Relaxed structures: Sn4SiGe5

The amount of Sb in Sn4SiGe5 was varied, by putting it in place of one Sn atom (site 2 of 4) in cells of 50, 20 and 10 atoms. In each cell the atoms and the lattice relaxed.

Sb substituting for Sn (site 2 of 4) in Sn4SiGe5 (Imm2), 5% Sb, relaxed in r2SCAN:
50
Lattice="4.2534 8.5248 0 -8.5079 4.263 0 2.1273 -6.3939 15.1013" pbc="T T T"
Ge -4.253 2.133 1.371
Ge -0.001 2.13 1.374
Ge -4.254 6.394 1.372
Ge 0 6.396 1.374
Ge -4.255 10.655 1.371
Sn -2.127 2.13 2.928
Sn -6.379 6.404 2.925
Sn -2.129 6.384 2.925
Sn 2.126 6.395 2.928
Sn -2.127 10.656 2.92
Sn -2.127 0 4.714
Sn -6.383 4.266 4.693
Sn -2.128 4.256 4.711
Sn 2.127 4.269 4.711
Sn -2.125 8.522 4.693
Ge -4.265 -0.021 6.266
Ge 0.011 0.022 6.266
Ge 4.267 4.244 6.263
Ge -4.268 4.281 6.263
Ge 0 4.262 6.267
Ge -0.038 -2.131 7.594
Ge -4.216 2.131 7.594
Ge -0.012 2.14 7.618
Ge -4.254 6.394 7.625
Ge 0.012 6.385 7.618
Sn -2.134 -2.138 9.217
Sb 2.127 -2.131 9.187
Sn -2.12 2.138 9.217
Sn 2.12 2.13 9.179
Sn -2.12 6.395 9.179
Si -6.381 -0.012 10.717
Si -2.127 0 10.703
Si 2.128 0.012 10.717
Si 2.12 4.249 10.704
Si -2.12 4.276 10.704
Ge -4.243 0.014 12.003
Ge -0.011 -0.014 12.003
Ge -4.239 4.251 11.999
Ge 0 4.262 12
Ge 4.239 4.274 11.999
Ge 4.254 2.131 13.347
Ge -4.261 -2.13 13.351
Ge -0.002 -2.133 13.366
Ge -4.252 2.133 13.366
Ge 0.007 2.13 13.351
Sn -2.134 -2.128 14.917
Sn 2.127 -2.131 14.924
Sn -2.119 2.128 14.917
Sn 2.129 2.133 14.916
Sn -2.13 6.392 14.916

Sb substituting for Sn (site 2 of 4) in Sn4SiGe5 (Imm2), 5% Sb, relaxed in PBE:
50
Lattice="4.3095 8.6262 0 -8.62 4.3136 0 2.1552 -6.4699 15.3157" pbc="T T T"
Ge -4.309 2.159 1.391
Ge -0.001 2.155 1.394
Ge -4.31 6.47 1.393
Ge 0 6.472 1.394
Ge -4.312 10.781 1.391
Sn -2.154 2.155 2.969
Sn -6.463 6.481 2.966
Sn -2.157 6.459 2.966
Sn 2.154 6.472 2.969
Sn -2.155 10.783 2.96
Sn -2.155 0 4.782
Sn -6.467 4.317 4.758
Sn -2.156 4.306 4.78
Sn 2.155 4.321 4.78
Sn -2.153 8.623 4.758
Ge -4.322 -0.022 6.354
Ge 0.012 0.022 6.354
Ge -4.325 4.333 6.351
Ge 0 4.313 6.357
Ge 4.324 4.293 6.351
Ge -0.04 -2.156 7.707
Ge -4.27 2.157 7.707
Ge -0.013 2.165 7.733
Ge -4.31 6.47 7.74
Ge 0.013 6.461 7.733
Sb 2.155 -2.157 9.321
Sn 2.147 2.154 9.316
Sn -2.148 6.472 9.316
Sn -2.162 -2.164 9.356
Sn -2.147 2.164 9.356
Si -6.466 -0.009 10.868
Si -2.155 0 10.854
Si 2.156 0.009 10.868
Si -2.148 4.328 10.855
Si 2.148 4.298 10.855
Ge -4.299 0.015 12.168
Ge -0.011 -0.014 12.168
Ge -4.295 4.301 12.163
Ge 0 4.313 12.164
Ge 4.294 4.325 12.163
Ge -4.318 -2.155 13.538
Ge 0.008 2.155 13.538
Ge 4.31 2.156 13.533
Ge -0.002 -2.158 13.555
Ge -4.308 2.159 13.555
Sn -2.163 -2.152 15.126
Sn 2.155 -2.157 15.133
Sn -2.146 2.153 15.126
Sn 2.158 2.159 15.125
Sn -2.158 6.467 15.125

Sb substituting for Sn (site 2 of 4) in Sn4SiGe5 (Imm2), 12.5% Sb, relaxed in r2SCAN:
20
Lattice="4.2708 -4.2921 0 4.2711 4.2924 0 -2.1356 -2.1462 15.0036" pbc="T T T"
Ge 4.264 -2.138 1.355
Ge 4.278 2.138 1.355
Sn 2.135 -2.146 2.916
Sn 2.136 2.146 2.893
Sn 2.133 0.014 4.676
Sn 6.409 -0.014 4.676
Ge 0 0 6.237
Ge 4.271 0 6.233
Ge 4.302 -2.145 7.546
Ge 4.24 2.146 7.546
Sb 2.135 -2.146 9.144
Sn 2.136 2.146 9.159
Si 2.135 -4.304 10.666
Si 2.136 0.012 10.666
Ge 0 0 11.918
Ge 4.271 0 11.92
Ge -0.016 -2.144 13.255
Ge 4.287 -2.148 13.255
Sn 2.135 -2.146 14.797
Sn 2.136 2.146 14.827

Sb substituting for Sn (site 2 of 4) in Sn4SiGe5 (Imm2), 12.5% Sb, relaxed in PBE:
20
Lattice="4.3219 -4.3444 0 4.3221 4.3445 0 -2.1611 -2.1723 15.2446" pbc="T T T"
Ge 4.314 -2.163 1.377
Ge 4.33 2.163 1.377
Sn 2.161 2.172 2.937
Sn 2.161 -2.172 2.965
Sn 2.158 0.016 4.747
Sn 6.486 -0.016 4.747
Ge 0 0 6.334
Ge 4.322 0 6.33
Ge 4.354 -2.171 7.671
Ge 4.29 2.171 7.671
Sb 2.161 -2.172 9.296
Sn 2.161 2.172 9.313
Si 2.16 -4.354 10.834
Si 2.162 0.01 10.834
Ge 0 0 12.108
Ge 4.322 0 12.11
Ge -0.018 -2.17 13.468
Ge 4.34 -2.174 13.468
Sn 2.161 -2.172 15.033
Sn 2.161 2.172 15.067

Sb substituting for Sn (site 2 of 4) in Sn4SiGe5 (Imm2), 25% Sb, relaxed in r2SCAN:
10
Lattice="0 4.3384 0 4.3253 0 0 -2.1627 2.1692 -14.746" pbc="T T T"
Ge 2.163 4.338 -13.422
Sn 0 4.338 -11.89
Sn 0 2.169 -10.133
Ge 2.163 2.169 -8.586
Ge 2.163 4.338 -7.312
Sb 0 4.338 -5.732
Si 0 2.169 -4.253
Ge 2.163 2.169 -3.07
Ge 2.163 4.338 -1.747
Sn 0 4.338 -0.211

Sb substituting for Sn (site 2 of 4) in Sn4SiGe5 (Imm2), 25% Sb, relaxed in PBE:
10
Lattice="0 4.3876 0 4.3726 0 0 -2.1863 2.1938 -15.0198" pbc="T T T"
Ge 2.186 4.388 -13.671
Sn 0 4.388 -12.114
Sn 0 2.194 -10.329
Ge 2.186 2.194 -8.756
Ge 2.186 4.388 -7.453
Sb 0 4.388 -5.832
Si 0 2.194 -4.326
Ge 2.186 2.194 -3.121
Ge 2.186 4.388 -1.776
Sn 0 4.388 -0.211
